Relaxed structures: Al

In pure Al, a fraction x of the Al atoms was replaced by Ag. Every composition used one cell of 4 atoms, and the atoms and the lattice relaxed.

Al (Fm-3m), relaxed in PBE (VASP):
{"group": "Fm-3m", "cell": {"a": 4.042}, "sites": [["Al", "4a", 0, 0, 0]]}

AlAg (P4/mmm), relaxed in PBE (VASP):
{"group": "P4/mmm", "cell": {"a": 2.909, "c": 4.018}, "sites": [["Ag", "1a", 0, 0, 0], ["Al", "1d", 0.5, 0.5, 0.5]]}

AlAg (P4/mmm), relaxed in PBE+D3(BJ) (GPAW):
{"group": "P4/mmm", "cell": {"a": 2.871, "c": 3.926}, "sites": [["Ag", "1a", 0, 0, 0], ["Al", "1d", 0.5, 0.5, 0.5]]}

AlAg3 (Pm-3m), relaxed in PBE (VASP):
{"group": "Pm-3m", "cell": {"a": 4.093}, "sites": [["Ag", "3d", 0, 0, 0.5], ["Al", "1b", 0.5, 0.5, 0.5]]}
